Orthorhombic PtCu5 from first principles

PtCu5 was built from PtNi5 (Pmmm; itself made from Ni by substitution) by replacing Ni by Cu.

Structure relaxed by PBE in the program VASP. Relaxed separately: the machine-learned potential PET-OMat-S.

Computing times, on virtual CPUs of a shared server
Method | k-points | One run
PBE (VASP) | 15×11×5 | 1.8 min on 2 CPUs
PET-OMat-S | n/a | under 1 s on 1 CPU
One run is the wall time to compute the 6-atom cell from scratch, at fixed geometry with those k-points, plus any analysis of its bands, orbitals and charges, which differs between methods.

The density of states is a broadened average over interpolated bands, and can be 20% or more from the value at the Fermi level itself.

The crystal is orthorhombic (Pmmm). Its primitive cell in POSCAR format:
PtCu5
1.0
0 2.6864 0
0 0 3.5998
7.8791 0 0
Cu Pt
5 1
Direct
0.5 0.5 0.8234
0 0 0.6609
0.5 0.5 0.5
0 0 0.3391
0.5 0.5 0.1766
0 0 0

Formation energy (eV/atom): PBE gives −0.064, PET-OMat-S gives −0.064
Volume per atom (Å³): PBE gives 12.70, PET-OMat-S gives 12.55
Bulk modulus (GPa): PET-OMat-S gives 156
Density of states at E_F (states/eV per atom): PBE gives 0.34

It has no band gap in PBE, and the states at the Fermi level are mainly Cu d and Pt d.

At 0 K, PET-OMat-S finds no imaginary vibration in a supercell of 48 atoms.